Relaxed structures: Li2SrTa2O7

In Li2SrTa2O7, every Sr atom was replaced by Ca or Pb. Each began in the structure of Li2SrTa2O7, and the atoms and the lattice relaxed within its symmetry.

Li2CaTa2O7 (I4/mmm), unstable to distortion according to a learned potential, relaxed in PBEsol (VASP):
{"group": "I4/mmm", "cell": {"a": 3.923, "c": 18.179}, "sites": [["Ca", "2a", 0, 0, 0], ["Li", "4d", 0, 0.5, 0.25], ["O", "2b", 0, 0, 0.5], ["O", "4e", 0, 0, 0.2833], ["O", "8g", 0, 0.5, 0.1003], ["Ta", "4e", 0, 0, 0.3873]]}

Li2CaTa2O7 (I4/mmm), held on the lattice of Li2SrTa2O7, relaxed in PBEsol (VASP):
{"group": "I4/mmm", "cell": {"a": 3.948, "c": 18.166}, "sites": [["Ca", "2a", 0, 0, 0], ["Li", "4d", 0, 0.5, 0.25], ["O", "2b", 0, 0, 0.5], ["O", "4e", 0, 0, 0.2834], ["O", "8g", 0, 0.5, 0.1004], ["Ta", "4e", 0, 0, 0.3876]]}
